Relaxed structures: CsCl

The outermost plane of Cs on both faces of a (110) film of CsCl was replaced by Rb, Ag or Tl. The film has 6 atoms in its cell. They relaxed, at the in-plane lattice that an earlier step gave it.

A (110) film of CsCl, about 8 Å thick, relaxed in LDA (VASP):
6
Lattice="3.9638 0.0001 0 -0.0001 5.6057 0 0 0 18.6217" pbc="T T F"
Cl 1.982 0 6.528
Cs 0 2.802 6.534
Cs 0 0 9.311
Cl 1.982 2.803 9.311
Cl 1.982 0 12.094
Cs 0 2.802 12.088

A (110) film of CsCl, about 8 Å thick, with Rb for the outermost Cs, relaxed in LDA (VASP):
6
Lattice="3.9638 0.0001 0 -0.0001 5.6057 0 0 0 18.5399" pbc="T T F"
Cl 1.982 0 6.533
Rb 0 2.802 6.65
Cs 0 0 9.27
Cl 1.982 2.803 9.27
Rb 0 2.802 11.89
Cl 1.982 0 12.006

A (110) film of CsCl, about 8 Å thick, with Ag for the outermost Cs, relaxed in LDA (VASP):
6
Lattice="3.9638 0.0001 0 -0.0001 5.6057 0 0 0 18.5399" pbc="T T F"
Cl 1.982 0 6.749
Ag 0 2.802 7.383
Cs 0 0 9.27
Cl 1.982 2.803 9.27
Ag 0 2.802 11.157
Cl 1.982 0 11.791

A (110) film of CsCl, about 8 Å thick, with Tl for the outermost Cs, relaxed in LDA (VASP):
6
Lattice="3.9638 0.0001 0 -0.0001 5.6057 0 0 0 18.5399" pbc="T T F"
Cl 1.982 0 6.606
Tl 0 2.802 6.757
Cs 0 0 9.27
Cl 1.982 2.803 9.27
Tl 0 2.802 11.783
Cl 1.982 0 11.934
